Relaxed structures: GaAlBAs3

In GaAlBAs3, one Ga atom in 9 was replaced by Si, Zn or In. All runs used one cell of 54 atoms, in which the atoms and the lattice relaxed.

GaAlBAs3 (P3m1), relaxed in r2SCAN+D4:
{"group": "P3m1", "cell": {"a": 3.791, "c": 9.436}, "sites": [["Al", "1c", "2/3", "1/3", 0.3235], ["As", "1a", 0, 0, 0.2246], ["As", "1b", "1/3", "2/3", 0.9369], ["As", "1c", "2/3", "1/3", 0.5809], ["B", "1a", 0, 0, 0.005], ["Ga", "1b", "1/3", "2/3", 0.6791]]}

Si substituting for Ga in GaAlBAs3 (P3m1), 1 in 9, relaxed in r2SCAN:
{"group": "R3m", "cell": {"a": 11.423, "c": 28.323}, "sites": [["Al", "9b", 0.1101, 0.5551, 0.3371], ["Al", "9b", 0.1102, 0.2205, 0.3369], ["Al", "9b", 0.1107, 0.2214, 0.0042], ["As", "3a", 0, 0, 0.1332], ["As", "3a", 0, 0, 0.4652], ["As", "3a", 0, 0, 0.7978], ["As", "9b", 0.1093, 0.2187, 0.2494], ["As", "9b", 0.1105, 0.2211, 0.9181], ["As", "9b", 0.111, 0.2219, 0.5844], ["As", "9b", 0.2218, 0.1109, 0.0373], ["As", "9b", 0.2219, 0.4439, 0.3689], ["As", "9b", 0.2221, 0.4441, 0.0363], ["As", "18c", 0.0017, 0.3342, 0.465], ["B", "9b", 0.2196, 0.4393, 0.7774], ["B", "9b", 0.2216, 0.1108, 0.4431], ["B", "9b", 0.222, 0.444, 0.4425], ["Ga", "3a", 0, 0, 0.5511], ["Ga", "3a", 0, 0, 0.884], ["Ga", "18c", 0.0027, 0.3359, 0.5507], ["Si", "3a", 0, 0, 0.2183]]}

Si substituting for Ga in GaAlBAs3 (P3m1), 1 in 9, relaxed in PBE:
{"group": "R3m", "cell": {"a": 11.518, "c": 28.611}, "sites": [["Al", "9b", 0.2203, 0.1102, 0.9964], ["Al", "9b", 0.2213, 0.1107, 0.329], ["Al", "9b", 0.2217, 0.4433, 0.3294], ["As", "3a", 0, 0, 0.2003], ["As", "3a", 0, 0, 0.536], ["As", "3a", 0, 0, 0.8686], ["As", "9b", 0.1105, 0.5552, 0.2975], ["As", "9b", 0.1107, 0.5554, 0.6301], ["As", "9b", 0.1109, 0.2218, 0.2957], ["As", "9b", 0.2186, 0.1093, 0.0837], ["As", "9b", 0.2209, 0.1105, 0.415], ["As", "9b", 0.2219, 0.1109, 0.7487], ["As", "18c", 0.0008, 0.3324, 0.5354], ["B", "9b", 0.1058, 0.5529, 0.8893], ["B", "9b", 0.1105, 0.5553, 0.2244], ["B", "9b", 0.1109, 0.2218, 0.8904], ["Ga", "3a", 0, 0, 0.4496], ["Ga", "3a", 0, 0, 0.7824], ["Ga", "18c", 0.0001, 0.3306, 0.4495], ["Si", "3a", 0, 0, 0.115]]}

Si substituting for Ga in GaAlBAs3 (P3m1), 1 in 9, relaxed in r2SCAN+D4:
{"group": "R3m", "cell": {"a": 11.376, "c": 28.233}, "sites": [["Al", "9b", 0.2205, 0.1102, 0.9966], ["Al", "9b", 0.2214, 0.1107, 0.3292], ["Al", "9b", 0.2217, 0.4434, 0.3296], ["As", "3a", 0, 0, 0.2001], ["As", "3a", 0, 0, 0.5356], ["As", "3a", 0, 0, 0.8682], ["As", "9b", 0.1105, 0.5553, 0.2977], ["As", "9b", 0.1108, 0.5554, 0.6303], ["As", "9b", 0.1109, 0.2217, 0.296], ["As", "9b", 0.2188, 0.1094, 0.0839], ["As", "9b", 0.2211, 0.1105, 0.4153], ["As", "9b", 0.2219, 0.1109, 0.7489], ["As", "18c", 0.0007, 0.3349, 0.2017], ["B", "9b", 0.1063, 0.5532, 0.8891], ["B", "9b", 0.1106, 0.5553, 0.2241], ["B", "9b", 0.1109, 0.2217, 0.8902], ["Ga", "3a", 0, 0, 0.4495], ["Ga", "3a", 0, 0, 0.7823], ["Ga", "18c", 0.0002, 0.3308, 0.4494], ["Si", "3a", 0, 0, 0.115]]}

Zn substituting for Ga in GaAlBAs3 (P3m1), 1 in 9, relaxed in r2SCAN:
{"group": "R3m", "cell": {"a": 11.381, "c": 28.5}, "sites": [["Al", "9b", 0.2216, 0.1108, 0.6636], ["Al", "9b", 0.2219, 0.4437, 0.6636], ["Al", "9b", 0.2219, 0.4439, 0.997], ["As", "3a", 0, 0, 0.2012], ["As", "3a", 0, 0, 0.5341], ["As", "3a", 0, 0, 0.8679], ["As", "9b", 0.1108, 0.5554, 0.9641], ["As", "9b", 0.111, 0.2219, 0.9634], ["As", "9b", 0.111, 0.2221, 0.6297], ["As", "9b", 0.2187, 0.1093, 0.0817], ["As", "9b", 0.2218, 0.4437, 0.0825], ["As", "9b", 0.2221, 0.4442, 0.4158], ["As", "18c", 0.001, 0.3341, 0.8677], ["B", "9b", 0.1097, 0.2195, 0.2246], ["B", "9b", 0.1108, 0.5554, 0.5572], ["B", "9b", 0.111, 0.5555, 0.2236], ["Ga", "3a", 0, 0, 0.4486], ["Ga", "3a", 0, 0, 0.7823], ["Ga", "18c", 0.0031, 0.3348, 0.7819], ["Zn", "3a", 0, 0, 0.1175]]}

Zn substituting for Ga in GaAlBAs3 (P3m1), 1 in 9, relaxed in PBE:
{"group": "R3m", "cell": {"a": 11.475, "c": 28.784}, "sites": [["Al", "9b", 0.1103, 0.5552, 0.0032], ["Al", "9b", 0.1105, 0.5552, 0.6698], ["Al", "9b", 0.1108, 0.2216, 0.67], ["As", "3a", 0, 0, 0.1316], ["As", "3a", 0, 0, 0.465], ["As", "3a", 0, 0, 0.7988], ["As", "9b", 0.1089, 0.2178, 0.2519], ["As", "9b", 0.1103, 0.5551, 0.5844], ["As", "9b", 0.1109, 0.5555, 0.2511], ["As", "9b", 0.2219, 0.1109, 0.3702], ["As", "9b", 0.222, 0.4441, 0.7028], ["As", "9b", 0.2221, 0.111, 0.7039], ["As", "18c", 0.0003, 0.3326, 0.1319], ["B", "9b", 0.2196, 0.1098, 0.1086], ["B", "9b", 0.2221, 0.4441, 0.1093], ["B", "9b", 0.2221, 0.4443, 0.443], ["Ga", "3a", 0, 0, 0.5509], ["Ga", "3a", 0, 0, 0.8846], ["Ga", "18c", 0.0015, 0.3366, 0.8847], ["Zn", "3a", 0, 0, 0.2153]]}

Zn substituting for Ga in GaAlBAs3 (P3m1), 1 in 9, relaxed in r2SCAN+D4:
{"group": "R3m", "cell": {"a": 11.334, "c": 28.415}, "sites": [["Al", "9b", 0.1104, 0.5552, 0.003], ["Al", "9b", 0.1105, 0.5553, 0.6696], ["Al", "9b", 0.1108, 0.2216, 0.6697], ["As", "3a", 0, 0, 0.1321], ["As", "3a", 0, 0, 0.4654], ["As", "3a", 0, 0, 0.7992], ["As", "9b", 0.1093, 0.2185, 0.2516], ["As", "9b", 0.1104, 0.5552, 0.5842], ["As", "9b", 0.1109, 0.5554, 0.2508], ["As", "9b", 0.2219, 0.111, 0.37], ["As", "9b", 0.222, 0.4441, 0.7027], ["As", "9b", 0.2221, 0.111, 0.7037], ["As", "18c", 0.0002, 0.3326, 0.1323], ["B", "9b", 0.2196, 0.1098, 0.1088], ["B", "9b", 0.2221, 0.4442, 0.1095], ["B", "9b", 0.2222, 0.4443, 0.4432], ["Ga", "3a", 0, 0, 0.5509], ["Ga", "3a", 0, 0, 0.8846], ["Ga", "18c", 0.0015, 0.3365, 0.8846], ["Zn", "3a", 0, 0, 0.2157]]}

In substituting for Ga in GaAlBAs3 (P3m1), 1 in 9, relaxed in r2SCAN:
{"group": "R3m", "cell": {"a": 11.457, "c": 28.499}, "sites": [["Al", "9b", 0.1092, 0.5546, 0.0049], ["Al", "9b", 0.1105, 0.2209, 0.6695], ["Al", "9b", 0.1107, 0.5553, 0.6697], ["As", "3a", 0, 0, 0.1282], ["As", "3a", 0, 0, 0.4653], ["As", "3a", 0, 0, 0.7997], ["As", "9b", 0.099, 0.5495, 0.9201], ["As", "9b", 0.1105, 0.5552, 0.584], ["As", "9b", 0.111, 0.2219, 0.5837], ["As", "9b", 0.2206, 0.1103, 0.7036], ["As", "9b", 0.2216, 0.4432, 0.7016], ["As", "9b", 0.222, 0.444, 0.0364], ["As", "18c", 0.0007, 0.334, 0.7987], ["B", "9b", 0.2208, 0.1104, 0.7765], ["B", "9b", 0.2221, 0.4441, 0.1093], ["B", "9b", 0.2222, 0.4443, 0.7745], ["Ga", "3a", 0, 0, 0.551], ["Ga", "3a", 0, 0, 0.8854], ["Ga", "18c", 0.0001, 0.3343, 0.2181], ["In", "3a", 0, 0, 0.2184]]}

In substituting for Ga in GaAlBAs3 (P3m1), 1 in 9, relaxed in PBE:
{"group": "R3m", "cell": {"a": 11.554, "c": 28.773}, "sites": [["Al", "9b", 0.221, 0.1105, 0.6637], ["Al", "9b", 0.2213, 0.4426, 0.6616], ["Al", "9b", 0.222, 0.4441, 0.9968], ["As", "3a", 0, 0, 0.2054], ["As", "3a", 0, 0, 0.5341], ["As", "3a", 0, 0, 0.8684], ["As", "9b", 0.1099, 0.5549, 0.9647], ["As", "9b", 0.1103, 0.2206, 0.6295], ["As", "9b", 0.1107, 0.5553, 0.6301], ["As", "9b", 0.2162, 0.4324, 0.7464], ["As", "9b", 0.2219, 0.4438, 0.0824], ["As", "9b", 0.222, 0.111, 0.7494], ["As", "18c", 0.0001, 0.3327, 0.2017], ["B", "9b", 0.1104, 0.2208, 0.557], ["B", "9b", 0.1108, 0.5554, 0.5575], ["B", "9b", 0.111, 0.5555, 0.8922], ["Ga", "3a", 0, 0, 0.448], ["Ga", "3a", 0, 0, 0.7824], ["Ga", "18c", 0.0009, 0.3333, 0.4487], ["In", "3a", 0, 0, 0.115]]}

In substituting for Ga in GaAlBAs3 (P3m1), 1 in 9, relaxed in r2SCAN+D4:
{"group": "R3m", "cell": {"a": 11.409, "c": 28.411}, "sites": [["Al", "9b", 0.1092, 0.5546, 0.0049], ["Al", "9b", 0.1104, 0.2209, 0.6694], ["Al", "9b", 0.1107, 0.5553, 0.6696], ["As", "3a", 0, 0, 0.1282], ["As", "3a", 0, 0, 0.4653], ["As", "3a", 0, 0, 0.7997], ["As", "9b", 0.0989, 0.5495, 0.9201], ["As", "9b", 0.1104, 0.5552, 0.584], ["As", "9b", 0.111, 0.2219, 0.5836], ["As", "9b", 0.2206, 0.1103, 0.7037], ["As", "9b", 0.2216, 0.4432, 0.7017], ["As", "9b", 0.222, 0.444, 0.0364], ["As", "18c", 0.0007, 0.334, 0.7987], ["B", "9b", 0.2208, 0.1104, 0.7766], ["B", "9b", 0.2221, 0.4441, 0.1094], ["B", "9b", 0.2221, 0.4442, 0.7746], ["Ga", "3a", 0, 0, 0.5509], ["Ga", "3a", 0, 0, 0.8853], ["Ga", "18c", 0, 0.3342, 0.218], ["In", "3a", 0, 0, 0.2183]]}
